Computed properties of ZnMnSSe (R3m)

ZnMnSSe was derived from CdMnSSe (Cm; itself made from MnS by substitution) by replacing Cd by Zn.

How was it computed?
The geometry is from PBEsol (420 eV cutoff) under symmetry constraints. Single-point runs followed with r2SCAN. Values from the machine-learned potential PET-OMat-S follow a separate relaxation.

Computing times, on virtual CPUs of a shared Intel Xeon (Granite Rapids) server
Method | k-points | One run
PBEsol | 10×10×10 | 1.9 min on 6 CPUs
r2SCAN | 10×10×10 | 1.8 min on 6 CPUs
PET-OMat-S | n/a | under 1 s on 1 CPU
One run is the wall time to compute the 8-atom cell from scratch, at fixed geometry with those k-points, plus any analysis of its bands, orbitals and charges, which differs between methods.

The density of states is a broadened average over interpolated bands, and can be 20% or more from the value at the Fermi level itself. The formation energy's elemental references include antiferromagnetic fcc Mn and the S8 molecule. Bulk ZnMnSSe was computed with one antiparallel order, which can lower its symmetry. At its relaxed geometry under PBEsol, the parallel order ends about 80 meV per magnetic atom higher, and no other order was tried.

Where are the atoms?
{"space_group": "R3m (No. 160, hexagonal axes)", "abc_angstrom": [3.642, 3.642, 18.004], "angles": [90, 90, 120], "sites": [["S", "3a", 0, 0, 0.2501], ["Mn", "3a", 0, 0, 0.5044], ["Se", "3a", 0, 0, 0.7498], ["Zn", "3a", 0, 0, 0.9958]]}

What does the calculation predict?
Band gap (eV): PBEsol gives 0.00, r2SCAN gives 0.17
Formation energy (eV/atom): PBEsol gives −0.416, PET-OMat-S gives −0.447
Volume per atom (Å³): PBEsol gives 17.23, PET-OMat-S gives 18.39
Bulk modulus (GPa): PET-OMat-S gives 69
Density of states within 0.4 eV of E_F (states/eV per atom): PBEsol gives 0.25

It has no band gap in PBEsol, and the states at the Fermi level are mainly Mn d and Se p.

What is known of its stability?
At 0 K, PET-OMat-S finds no imaginary vibration in a supercell of 32 atoms.